Relaxed structures: MoVSeTe3

In MoVSeTe3, every V atom was replaced by Nb or Pt. Each began in the structure of MoVSeTe3, and the atoms and the lattice relaxed within its symmetry.

MoVSeTe3 (P3m1), spin-polarized, relaxed in rev-vdW-DF2 (VASP):
{"group": "P3m1", "cell": {"a": 3.496, "c": 13.584}, "sites": [["Mo", "1c", "2/3", "1/3", 0.7433], ["Se", "1c", "2/3", "1/3", 0.3737], ["Te", "1a", 0, 0, 0.6087], ["Te", "1a", 0, 0, 0.8782], ["Te", "1c", "2/3", "1/3", 0.1308], ["V", "1a", 0, 0, 0.2654]]}

MoNbSeTe3 (P3m1), relaxed in rev-vdW-DF2 (VASP):
{"group": "P3m1", "cell": {"a": 3.548, "c": 13.667}, "sites": [["Mo", "1c", "2/3", "1/3", 0.7449], ["Nb", "1a", 0, 0, 0.2627], ["Se", "1c", "2/3", "1/3", 0.3804], ["Te", "1a", 0, 0, 0.6125], ["Te", "1a", 0, 0, 0.8773], ["Te", "1c", "2/3", "1/3", 0.1223]]}

MoPtSeTe3 (P3m1), relaxed in rev-vdW-DF2 (VASP):
{"group": "P3m1", "cell": {"a": 3.604, "c": 12.984}, "sites": [["Mo", "1c", "2/3", "1/3", 0.7425], ["Pt", "1a", 0, 0, 0.2633], ["Se", "1c", "2/3", "1/3", 0.3797], ["Te", "1a", 0, 0, 0.6046], ["Te", "1a", 0, 0, 0.8802], ["Te", "1c", "2/3", "1/3", 0.1296]]}

MoNbSeTe3 (P3m1), held on the lattice of MoVSeTe3, relaxed in rev-vdW-DF2 (VASP):
{"group": "P3m1", "cell": {"a": 3.496, "c": 13.581}, "sites": [["Mo", "1c", "2/3", "1/3", 0.7446], ["Nb", "1a", 0, 0, 0.2629], ["Se", "1c", "2/3", "1/3", 0.3827], ["Te", "1a", 0, 0, 0.6101], ["Te", "1a", 0, 0, 0.8792], ["Te", "1c", "2/3", "1/3", 0.1205]]}
